Relaxed structures: BaAu3Si

In BaAu3Si, one Si atom in 6 was replaced by As or Pb. All runs used one cell of 30 atoms, in which the atoms and the lattice relaxed.

BaAu3Si (P21/m), relaxed in PBEsol:
{"group": "P2_1/m", "cell": {"a": 4.6, "b": 9.141, "c": 5.221, "beta": 90.2}, "sites": [["Au", "2d", 0.5, 0, 0.5], ["Au", "2e", 0.0005, 0.25, 0.4889], ["Au", "2e", 0.4994, 0.75, 0.1679], ["Ba", "2a", 0, 0, 0], ["Si", "2e", 0.4997, 0.75, 0.7011]]}

As substituting for Si in BaAu3Si (P21/m), 1 in 6, relaxed in PBEsol:
30
Lattice="0 -4.5769 -5.3031 -9.0913 0 0 0 9.1448 -5.2949" pbc="T T T"
As -6.818 2.274 -9.215
Au -6.818 4.534 -7.976
Au -6.818 0.01 -7.887
Au -2.273 0.01 -7.88
Au -4.529 2.289 -7.867
Au -0.016 2.289 -7.867
Au -2.273 4.581 -7.89
Si -2.273 2.301 -6.841
Si -2.273 6.85 -6.831
Au -6.818 6.844 -6.424
Au -6.818 -2.285 -6.179
Au -6.818 2.29 -6.111
Ba -4.529 -0.004 -5.282
Ba -0.016 -0.004 -5.282
Ba -9.09 4.59 -5.273
Ba -4.547 4.59 -5.273
Ba -9.067 9.122 -5.314
Ba -4.57 9.122 -5.314
Au -2.273 -2.32 -4.464
Au -2.273 2.294 -4.394
Au -2.273 6.881 -4.38
Si -6.818 -2.298 -3.739
Si -6.818 2.343 -3.683
Au -6.818 0.04 -2.754
Au -4.493 -2.32 -2.698
Au -0.053 -2.32 -2.698
Au -2.273 -0.023 -2.586
Au -4.544 2.281 -2.639
Au -0.002 2.281 -2.639
Si -2.273 2.28 -1.594

Pb substituting for Si in BaAu3Si (P21/m), 1 in 6, relaxed in PBEsol:
30
Lattice="0 -4.6309 -5.3329 -9.163 0 0 0 9.251 -5.3233" pbc="T T T"
Pb -6.872 2.243 -9.166
Au -4.53 6.744 -8.064
Au -0.052 6.744 -8.064
Au -6.872 -0.201 -7.87
Au -2.291 0.062 -7.892
Au -4.413 2.424 -7.883
Au -0.169 2.424 -7.883
Au -2.291 4.596 -7.921
Au -6.872 4.724 -7.947
Si -2.291 6.945 -6.975
Si -2.291 2.301 -6.723
Au -6.872 7.095 -6.525
Au -6.872 -2.412 -6.154
Au -6.872 2.291 -6.241
Ba -4.573 -0.001 -5.304
Ba -0.008 -0.001 -5.304
Ba -4.575 4.612 -5.301
Ba -0.007 4.612 -5.301
Au -2.291 -2.32 -4.501
Au -2.291 6.924 -4.511
Au -2.291 2.349 -4.307
Si -6.872 -2.244 -3.757
Si -6.872 2.305 -3.812
Au -6.872 0.096 -2.789
Au -2.291 -0.01 -2.615
Au -9.132 2.343 -2.645
Au -4.613 2.343 -2.645
Si -2.291 2.337 -1.625
Ba -4.543 -0.012 -0.06
Ba -0.038 -0.012 -0.06

Pb substituting for Si in BaAu3Si (P21/m), 1 in 6, relaxed in r2SCAN:
30
Lattice="0 -4.7199 -5.3561 -9.3021 0 0 0 9.4187 -5.3377" pbc="T T T"
Pb -6.977 2.295 -9.137
Au -4.61 6.874 -8.102
Au -0.041 6.874 -8.102
Au -6.977 4.836 -7.99
Au -2.326 0.072 -7.902
Au -4.449 2.416 -7.931
Au -0.202 2.416 -7.931
Au -2.326 4.668 -7.906
Si -2.326 7.088 -7.098
Si -2.326 2.353 -6.756
Au -6.977 7.222 -6.517
Au -6.977 -2.464 -6.156
Au -6.977 2.339 -6.208
Ba -4.644 0 -5.322
Ba -0.007 0 -5.322
Ba -9.294 4.69 -5.326
Ba -4.659 4.69 -5.326
Au -2.326 7.018 -4.612
Au -2.326 -2.363 -4.544
Au -2.326 2.409 -4.334
Si -6.977 2.322 -3.763
Si -6.977 -2.273 -3.747
Au -6.977 0.079 -2.792
Au -9.275 2.38 -2.654
Au -4.679 2.38 -2.654
Au -2.326 0.021 -2.602
Au -6.977 4.499 -2.56
Si -2.326 2.403 -1.66
Ba -4.613 -0.021 -0.048
Ba -0.038 -0.021 -0.048

Pb substituting for Si in BaAu3Si (P21/m), 1 in 6, relaxed in HSE06:
30
Lattice="0 -4.7316 -5.3634 -9.3163 0 0 0 9.447 -5.3494" pbc="T T T"
Pb -6.987 2.314 -9.148
Au -4.621 6.907 -8.113
Au -0.037 6.907 -8.113
Au -6.987 4.866 -8.033
Au -2.329 0.078 -7.918
Au -4.459 2.385 -7.945
Au -0.199 2.385 -7.945
Au -2.329 4.678 -7.924
Si -2.329 7.11 -7.129
Si -2.329 2.374 -6.77
Au -6.987 7.243 -6.524
Au -6.987 -2.46 -6.157
Au -6.987 2.335 -6.235
Ba -4.653 0.007 -5.323
Ba -0.005 0.007 -5.323
Ba -9.301 4.693 -5.347
Ba -4.674 4.693 -5.347
Au -2.329 7.03 -4.624
Au -2.329 -2.369 -4.545
Au -2.329 2.425 -4.333
Si -6.987 2.328 -3.769
Si -6.987 -2.253 -3.738
Au -6.987 0.092 -2.774
Au -9.286 2.393 -2.655
Au -4.688 2.393 -2.655
Au -2.329 0.025 -2.607
Au -6.987 4.514 -2.583
Si -2.329 2.411 -1.667
Ba -4.619 -0.025 -0.042
Ba -0.039 -0.025 -0.042
